Mg4YPt2 (P42/mnm)

The starting structure is a calculated one from the Alexandria database (agm006026748).

Method
Our DFT code relaxed the cell in r2SCAN, with our DFT code's soft PAW datasets, plane waves to 500 eV, Gaussian smearing of 0.1 eV. That geometry also served for the hybrid HSE06 (our DFT code). A copy was also relaxed with PBEsol (our DFT code) and the machine-learned potential PET-OMAD-S.

Computing times, on virtual CPUs of a shared AMD EPYC server
Method | k-points | One run
r2SCAN (our DFT code) | 4×4×7 | 70 s on 1 CPU
r2SCAN (VASP) | 4×4×7 | not given
PBEsol (our DFT code) | 4×4×7 | 36 s on 1 CPU
r2SCAN+D3(BJ)-ATM (our DFT code) | 4×4×7 | 83 s on 1 CPU
TM (VASP) | 4×4×7 | not given
HSE06 (our DFT code) | 4×4×7 | 56 s on 8 CPUs
PET-OMAD-S | n/a | under 1 s on 1 CPU
One run is the wall time to compute the 14-atom cell from scratch, at fixed geometry with those k-points, plus any analysis of its bands, orbitals and charges, which differs between methods.

HSE06 tends to make a metal's bands too wide and its moments too large, so a GGA is often nearer to measurement. The density of states is a broadened average over interpolated bands, and can be 20% or more from the value at the Fermi level itself.

Structure
{"space_group": "P42/mnm (No. 136)", "abc_angstrom": [7.933, 7.933, 4.458], "angles": [90, 90, 90], "sites": [["Mg", "8i", 0.165, 0.5869, 0], ["Y", "2a", 0, 0, 0], ["Pt", "4f", 0.2646, 0.2646, 0]]}

Stability
At 0 K, PET-OMAD-S finds a vibration that is very soft or unstable.

Properties
Method | Formation energy (eV/atom) | Volume per atom (Å³) | Bulk modulus (GPa) | Density of states within 0.4 eV of E_F (states/eV per atom)
r2SCAN | −0.724 | 20.04 | n/a | 0.49
HSE06 | n/a | n/a | n/a | 0.43
PBEsol | −0.634 | 19.79 | 71 | 0.52
PET-OMAD-S | −0.632 | 19.76 | 69 | n/a

It has no band gap in r2SCAN. It has none in HSE06 either.